Tetragonal Y5Sc3In4N12 from first principles

This crystal was modelled from Sc2AlN3 (P4/mmm; itself made from ScN by substitution) by replacing Al by In, then replacing 62.5% of the Sc by Y in an ordered pattern.

We optimised the atoms and lattice with plane-wave r2SCAN in our DFT code, keeping the symmetry. We then ran the hybrid HSEsol (our DFT code) on the result. For comparison we relaxed it with PBEsol (our DFT code).

Computing times, on virtual CPUs of a shared Intel Xeon (Granite Rapids) server
Method | k-points | One run
r2SCAN (our DFT code) | 5×5×5 | 3.1 min on 2 CPUs
r2SCAN (VASP) | 5×5×5 | not given
PBEsol (our DFT code) | 5×5×5 | 3.5 min on 1 CPU
r2SCAN+rVV10 (our DFT code) | 5×5×5 | 2 min on 1 CPU
HSEsol (our DFT code) | 3×3×3 | 2.1 min on 6 CPUs
One run is the wall time to compute the 24-atom cell from scratch, at fixed geometry with those k-points, plus any analysis of its bands, orbitals and charges, which differs between methods.

Property | r2SCAN | HSEsol | PBEsol
Band gap (eV) | 0.89 | 1.44 | 0.40
Formation energy (eV/atom) | −1.291 | n/a | −1.171
Volume per atom (Å³) | 13.25 | n/a | 13.03
Harmonic-mean electron mass (m_e) | 0.302 | n/a | 0.224
Harmonic-mean hole mass (m_e) | 0.37 | n/a | 0.31

In r2SCAN the gap is direct in this ordered cell; the valence edge is mainly N p; the conduction edge is mainly Sc d and Y d.

At 0 K, the machine-learned potential MACE-MPA-0+D3(BJ) finds no imaginary vibration at the zone centre. Its r2SCAN energy of mixing from Sc2InN3 and Y2InN3 in the P4/mmm structure is +29 meV/atom.

Tetragonal, I-4m2 (No. 119), with a = 4.739 Å, c = 28.316 Å
N 4e (0, 0, 0.4162), 4e (0, 0, 0.0869), 4f (0, 1/2, 0.0005), 4f (1/2, 0, 0.1667), 4f (0, 1/2, 0.1704), 4e (0, 0, 0.2464)
In 4f (1/2, 0, 0.0851), 4f (0, 1/2, 0.0852)
Y 4e (0, 0, 0.3340), 2a (0, 0, 0), 2b (0, 0, 1/2), 2d (1/2, 0, 1/4)
Sc 4e (0, 0, 0.1680), 2c (0, 1/2, 1/4)